Computed properties of SrLa2S2Te2 (I212121)

SrLa2S2Te2 was built from CaLa2S2Te2 (I212121; itself made from CaLa2S4 by substitution) by replacing Ca by Sr.

Method
The geometry is from PBEsol (VASP, 450 eV cutoff) under symmetry constraints. Values from the machine-learned potential PET-OMAD-S follow a separate relaxation.

Computing times, on virtual CPUs of a shared server
Method | k-points | One run
PBEsol (VASP) | 4×4×4 | 3.6 min on 4 CPUs
PET-OMAD-S | n/a | under 1 s on 1 CPU
One run is the wall time to compute the 14-atom cell from scratch, at fixed geometry with those k-points, plus any analysis of its bands, orbitals and charges, which differs between methods.

Spin-orbit coupling is left out of the properties listed below, though the crystal holds Te. The formation energy's elemental references include the S8 molecule.

Structure
The crystal is orthorhombic (I212121). Its primitive cell in POSCAR format:
SrLa2S2Te2
1.0
-4.618 4.5615 4.5705
-4.618 -4.5615 -4.5705
4.618 -4.5615 4.5705
S Sr Te La
4 2 4 4
Direct
0.8549 0.8437 0.3561
0.9876 0.4989 0.1439
0.5124 0.6563 0.5113
0.6451 0.0011 0.9887
0.1047 0.25 0.3547
0.3953 0.75 0.1453
0.3344 0.3307 0.8334
0.1656 0.9989 0.9963
0.9973 0.5011 0.6666
0.5027 0.1693 0.5037
0.8599 0.1099 0.75
0.25 0.8534 0.6034
0.6401 0.3901 0.25
0.75 0.6466 0.8966

Stability
At 0 K, PET-OMAD-S finds no imaginary vibration at the zone centre.

Properties
Band gap (eV): PBEsol gives 0.91
Formation energy (eV/atom): PBEsol gives −1.848, PET-OMAD-S gives −1.737
Volume per atom (Å³): PBEsol gives 27.51, PET-OMAD-S gives 27.89
Bulk modulus (GPa): PET-OMAD-S gives 51

In PBEsol the gap is indirect; the valence edge is mainly Te p. PBE in the program GPAW has no result, as it didn't converge within the allowed steps. The hybrid HSE06@PBE in the program GPAW has no result, as it didn't converge within the allowed steps.